Relaxed structures from a DFT study of V on C's site in C (Fd-3m)

They can include metastable forms, forms that only their symmetry keeps from distorting, and reference structures, such as a clean host or a free molecule. Many lattices were held, and may come from another functional.

A supercell with the defect (63 C and 1 V atoms, charge -1, net moment 2 μB), relaxed in r2SCAN:
64
Lattice="0 0 7.1222 0 -7.1222 0 7.1222 0 0" pbc="T T T"
V 0.444 -6.678 0.444
C 4.006 -6.677 0.445
C 2.255 -4.867 0.424
C 0.445 -3.116 0.445
C 4.006 -3.116 0.445
C 5.757 -1.365 0.423
C 5.757 -4.867 0.467
C 2.255 -1.365 0.467
C 3.117 -5.789 1.333
C 1.333 -4.005 1.333
C 4.875 -3.985 1.329
C 3.138 -2.247 1.329
C 6.68 -2.227 1.333
C 4.895 -0.442 1.333
C 6.523 -5.633 1.489
C 1.489 -0.599 1.489
C 4 -4.896 2.226
C 2.226 -3.122 2.226
C 5.786 -3.11 2.226
C 4.012 -1.336 2.226
C 2.255 -6.699 2.256
C 5.757 -6.655 2.256
C 0.423 -4.867 2.256
C 0.467 -1.365 2.256
C 1.333 -5.789 3.118
C 4.875 -5.793 3.138
C 3.113 -4.009 3.113
C 6.684 -3.985 3.138
C 1.329 -2.247 3.138
C 4.899 -2.223 3.113
C 3.137 -0.438 3.138
C 6.68 -0.442 3.118
C 0.445 -6.677 4.006
C 4.006 -6.677 4.006
C 2.226 -4.896 4
C 5.786 -4.896 4.013
C 0.445 -3.116 4.006
C 4.006 -3.116 4.006
C 2.226 -1.336 4.013
C 5.786 -1.336 4
C 3.138 -5.793 4.875
C 6.68 -5.789 4.895
C 1.329 -3.985 4.875
C 4.899 -4.009 4.899
C 3.113 -2.223 4.899
C 6.684 -2.248 4.875
C 1.333 -0.442 4.895
C 4.875 -0.438 4.875
C 2.255 -6.655 5.757
C 5.757 -6.699 5.757
C 0.467 -4.867 5.757
C 4.012 -4.896 5.786
C 2.226 -3.11 5.786
C 5.786 -3.122 5.786
C 0.423 -1.365 5.757
C 4 -1.336 5.786
C 1.489 -5.633 6.524
C 6.522 -0.6 6.523
C 4.895 -5.789 6.68
C 3.137 -3.985 6.684
C 6.68 -4.005 6.68
C 1.333 -2.227 6.68
C 4.875 -2.248 6.684
C 3.117 -0.442 6.68

A supercell with the defect (215 C and 1 V atoms, charge -1, net moment 2 μB), relaxed in r2SCAN:
216
Lattice="0 0 10.6834 0 -10.6834 0 10.6834 0 0" pbc="T T T"
V 0.445 -10.24 0.444
C 4.009 -10.238 0.445
C 7.565 -10.238 0.445
C 5.787 -8.456 0.445
C 2.261 -8.422 0.423
C 0.445 -6.674 0.445
C 4.023 -6.661 0.442
C 7.551 -6.66 0.448
C 2.228 -4.897 0.445
C 5.787 -4.897 0.445
C 9.346 -4.897 0.445
C 0.445 -3.119 0.445
C 4.023 -3.133 0.448
C 7.551 -3.133 0.442
C 9.312 -1.371 0.423
C 5.787 -1.337 0.445
C 9.312 -8.421 0.468
C 2.262 -1.372 0.468
C 3.122 -9.35 1.333
C 6.674 -9.346 1.337
C 1.333 -7.561 1.334
C 4.899 -7.564 1.336
C 8.425 -7.535 1.334
C 3.12 -5.784 1.336
C 6.669 -5.779 1.335
C 10.236 -5.784 1.337
C 1.337 -4.009 1.337
C 4.904 -4.014 1.335
C 8.454 -4.009 1.336
C 3.148 -2.258 1.333
C 6.674 -2.229 1.336
C 10.24 -2.232 1.333
C 4.9 -0.447 1.337
C 8.451 -0.443 1.334
C 10.08 -9.189 1.494
C 1.494 -0.604 1.494
C 5.787 -10.238 2.227
C 4.007 -8.459 2.225
C 7.555 -8.451 2.232
C 2.225 -6.676 2.225
C 5.785 -6.675 2.228
C 9.341 -6.664 2.232
C 0.445 -4.897 2.227
C 4.009 -4.899 2.228
C 7.565 -4.895 2.228
C 2.232 -3.129 2.232
C 5.789 -3.119 2.228
C 9.349 -3.117 2.225
C 4.019 -1.342 2.232
C 7.566 -1.335 2.225
C 2.261 -10.26 2.261
C 9.312 -10.215 2.262
C 0.422 -8.422 2.262
C 0.467 -1.371 2.261
C 1.333 -9.35 3.122
C 4.899 -9.347 3.12
C 8.425 -9.35 3.148
C 3.114 -7.569 3.115
C 6.672 -7.564 3.12
C 10.24 -7.535 3.148
C 1.336 -5.784 3.12
C 4.896 -5.787 3.117
C 8.454 -5.781 3.12
C 3.119 -4.012 3.12
C 6.678 -4.006 3.117
C 10.238 -4.009 3.12
C 1.333 -2.258 3.148
C 4.902 -2.229 3.12
C 8.459 -2.224 3.115
C 3.148 -0.443 3.148
C 6.674 -0.445 3.12
C 10.24 -0.443 3.122
C 0.445 -10.238 4.009
C 4.023 -10.241 4.023
C 7.551 -10.235 4.023
C 2.225 -8.459 4.007
C 5.785 -8.456 4.009
C 9.341 -8.451 4.019
C 0.442 -6.66 4.023
C 4.006 -6.678 4.006
C 7.566 -6.675 4.008
C 2.228 -4.899 4.009
C 5.787 -4.897 4.007
C 9.346 -4.895 4.009
C 0.448 -3.133 4.023
C 4.008 -3.118 4.008
C 7.568 -3.115 4.006
C 2.232 -1.342 4.019
C 5.789 -1.338 4.009
C 9.349 -1.335 4.007
C 3.12 -9.347 4.899
C 6.669 -9.348 4.904
C 10.236 -9.346 4.9
C 1.336 -7.563 4.899
C 4.896 -7.566 4.896
C 8.454 -7.564 4.902
C 3.117 -5.787 4.896
C 6.676 -5.786 4.897
C 10.238 -5.779 4.904
C 1.335 -4.014 4.904
C 4.897 -4.007 4.897
C 8.457 -4.006 4.896
C 3.119 -2.229 4.902
C 6.678 -2.227 4.896
C 10.238 -2.229 4.899
C 1.337 -0.447 4.9
C 4.904 -0.445 4.904
C 8.454 -0.445 4.899
C 2.228 -10.238 5.787
C 5.787 -10.238 5.787
C 9.346 -10.238 5.787
C 0.445 -8.456 5.787
C 4.009 -8.456 5.785
C 7.565 -8.456 5.789
C 2.228 -6.675 5.785
C 5.787 -6.676 5.787
C 9.346 -6.675 5.789
C 0.445 -4.897 5.787
C 4.007 -4.897 5.787
C 7.567 -4.897 5.787
C 2.228 -3.119 5.789
C 5.787 -3.117 5.787
C 9.346 -3.119 5.785
C 0.445 -1.337 5.787
C 4.009 -1.338 5.789
C 7.565 -1.338 5.785
C 1.337 -9.346 6.674
C 4.904 -9.348 6.67
C 8.454 -9.348 6.674
C 3.119 -7.564 6.672
C 6.678 -7.566 6.678
C 10.238 -7.564 6.674
C 1.335 -5.779 6.67
C 4.897 -5.786 6.676
C 8.457 -5.787 6.678
C 3.117 -4.006 6.678
C 6.676 -4.007 6.676
C 10.238 -4.014 6.67
C 1.336 -2.229 6.674
C 4.896 -2.227 6.678
C 8.454 -2.229 6.672
C 3.12 -0.445 6.674
C 6.669 -0.445 6.67
C 10.236 -0.447 6.674
C 0.445 -10.238 7.564
C 4.023 -10.235 7.55
C 7.551 -10.241 7.551
C 2.232 -8.451 7.554
C 5.789 -8.456 7.565
C 9.349 -8.459 7.566
C 0.448 -6.661 7.551
C 4.008 -6.675 7.565
C 7.568 -6.678 7.568
C 2.228 -4.895 7.565
C 5.787 -4.897 7.566
C 9.346 -4.899 7.565
C 0.442 -3.133 7.55
C 4.006 -3.115 7.568
C 7.566 -3.118 7.565
C 2.225 -1.335 7.566
C 5.785 -1.338 7.565
C 9.342 -1.342 7.554
C 3.148 -9.35 8.425
C 1.333 -7.535 8.426
C 10.241 -2.258 8.425
C 8.425 -0.443 8.425
C 10.24 -9.35 8.452
C 6.674 -9.347 8.454
C 4.902 -7.564 8.454
C 8.459 -7.569 8.459
C 3.119 -5.781 8.454
C 6.678 -5.787 8.457
C 10.238 -5.784 8.454
C 1.336 -4.009 8.454
C 4.896 -4.006 8.457
C 8.454 -4.012 8.454
C 3.115 -2.224 8.459
C 6.672 -2.229 8.454
C 1.333 -0.443 8.451
C 4.899 -0.445 8.454
C 9.312 -10.26 9.312
C 2.262 -10.216 9.311
C 5.787 -10.238 9.346
C 4.019 -8.451 9.341
C 7.566 -8.459 9.349
C 0.467 -8.422 9.312
C 2.232 -6.664 9.341
C 5.789 -6.675 9.346
C 9.349 -6.676 9.349
C 0.445 -4.897 9.346
C 4.009 -4.895 9.346
C 7.565 -4.899 9.346
C 2.225 -3.117 9.349
C 5.785 -3.119 9.346
C 9.342 -3.129 9.341
C 0.423 -1.372 9.311
C 4.008 -1.335 9.349
C 7.555 -1.342 9.341
C 1.494 -9.189 10.08
C 10.079 -0.604 10.079
C 4.9 -9.346 10.236
C 8.451 -9.35 10.241
C 6.674 -7.563 10.238
C 10.24 -7.561 10.241
C 3.148 -7.535 10.24
C 1.337 -5.784 10.237
C 4.904 -5.779 10.238
C 8.454 -5.784 10.238
C 3.12 -4.009 10.238
C 6.669 -4.014 10.238
C 10.236 -4.009 10.236
C 8.425 -2.258 10.24
C 1.333 -2.232 10.241
C 4.899 -2.229 10.238
C 3.122 -0.443 10.241
C 6.674 -0.447 10.237

A supercell with the defect (63 C and 1 V atoms, charge -1, net moment 2 μB), relaxed in HSE06 with r2SCAN's correction to the forces for the k-mesh:
64
Lattice="0 0 7.0868 0 -7.0868 0 7.0868 0 0" pbc="T T T"
V 0.447 -6.647 0.439
C 3.987 -6.645 0.442
C 2.247 -4.841 0.422
C 0.444 -3.101 0.442
C 3.987 -3.101 0.442
C 5.727 -1.361 0.422
C 5.728 -4.842 0.462
C 2.246 -1.361 0.462
C 3.101 -5.759 1.327
C 1.326 -3.984 1.327
C 4.85 -3.964 1.323
C 3.121 -2.236 1.323
C 6.645 -2.215 1.327
C 4.87 -0.44 1.327
C 6.489 -5.603 1.484
C 1.484 -0.598 1.487
C 2.247 -6.664 2.245
C 5.728 -6.625 2.244
C 3.982 -4.872 2.214
C 0.424 -4.842 2.244
C 2.216 -3.107 2.215
C 5.758 -3.096 2.214
C 0.463 -1.361 2.245
C 3.993 -1.33 2.215
C 1.326 -5.759 3.103
C 4.85 -5.764 3.123
C 3.097 -3.988 3.099
C 6.649 -3.964 3.123
C 1.322 -2.236 3.123
C 4.874 -2.211 3.099
C 3.122 -0.436 3.123
C 6.645 -0.44 3.103
C 0.444 -6.645 3.986
C 3.987 -6.644 3.985
C 2.216 -4.872 3.98
C 5.758 -4.872 3.991
C 0.443 -3.101 3.985
C 3.987 -3.101 3.986
C 2.216 -1.33 3.991
C 5.758 -1.33 3.98
C 3.121 -5.763 4.851
C 6.645 -5.759 4.872
C 1.322 -3.964 4.851
C 4.874 -3.988 4.875
C 3.097 -2.211 4.876
C 6.649 -2.236 4.851
C 1.325 -0.44 4.872
C 4.849 -0.436 4.851
C 5.727 -6.664 5.726
C 2.246 -6.624 5.726
C 0.463 -4.841 5.726
C 0.423 -1.361 5.726
C 3.993 -4.872 5.757
C 2.216 -3.096 5.757
C 5.758 -3.107 5.757
C 3.981 -1.33 5.757
C 1.484 -5.6 6.489
C 6.486 -0.598 6.489
C 4.87 -5.759 6.647
C 6.645 -3.984 6.647
C 1.325 -2.215 6.647
C 3.101 -0.44 6.647
C 3.122 -3.964 6.651
C 4.849 -2.236 6.651

A supercell with the defect (63 C and 1 V atoms, charge -1, net moment 2 μB), relaxed in PBEsol with r2SCAN's correction to the forces for the k-mesh:
64
Lattice="0 0 7.1099 0 -7.1099 0 7.1099 0 0" pbc="T T T"
V 0.444 -6.665 0.445
C 4 -6.667 0.443
C 2.253 -4.859 0.425
C 0.445 -3.112 0.443
C 4 -3.111 0.444
C 5.748 -1.364 0.425
C 5.748 -4.859 0.462
C 2.253 -1.364 0.462
C 3.111 -5.778 1.332
C 1.33 -3.997 1.332
C 4.866 -3.977 1.328
C 3.131 -2.242 1.328
C 6.667 -2.222 1.332
C 4.886 -0.441 1.332
C 6.51 -5.621 1.489
C 1.487 -0.598 1.488
C 3.995 -4.888 2.222
C 2.223 -3.117 2.222
C 5.777 -3.106 2.221
C 4.006 -1.335 2.222
C 2.253 -6.685 2.25
C 5.748 -6.648 2.251
C 0.427 -4.859 2.251
C 0.463 -1.364 2.25
C 1.33 -5.778 3.113
C 4.866 -5.782 3.133
C 3.107 -4.001 3.109
C 6.671 -3.977 3.133
C 1.327 -2.242 3.133
C 4.89 -2.219 3.109
C 3.131 -0.438 3.133
C 6.667 -0.441 3.113
C 0.445 -6.667 3.998
C 4 -6.666 3.999
C 2.223 -4.888 3.993
C 5.777 -4.888 4.004
C 0.445 -3.111 3.999
C 4 -3.111 3.998
C 2.223 -1.335 4.004
C 5.777 -1.335 3.993
C 3.131 -5.782 4.867
C 6.667 -5.778 4.887
C 1.327 -3.977 4.867
C 4.89 -4.001 4.891
C 3.107 -2.219 4.891
C 6.671 -2.242 4.867
C 1.33 -0.441 4.887
C 4.866 -0.438 4.867
C 5.748 -6.685 5.746
C 2.253 -6.648 5.746
C 0.463 -4.86 5.746
C 0.427 -1.364 5.746
C 4.006 -4.888 5.775
C 2.223 -3.106 5.775
C 5.777 -3.117 5.775
C 3.995 -1.335 5.775
C 1.487 -5.622 6.512
C 6.511 -0.598 6.512
C 4.886 -5.778 6.669
C 3.131 -3.977 6.672
C 6.667 -3.997 6.669
C 1.33 -2.222 6.669
C 4.866 -2.243 6.672
C 3.111 -0.441 6.669
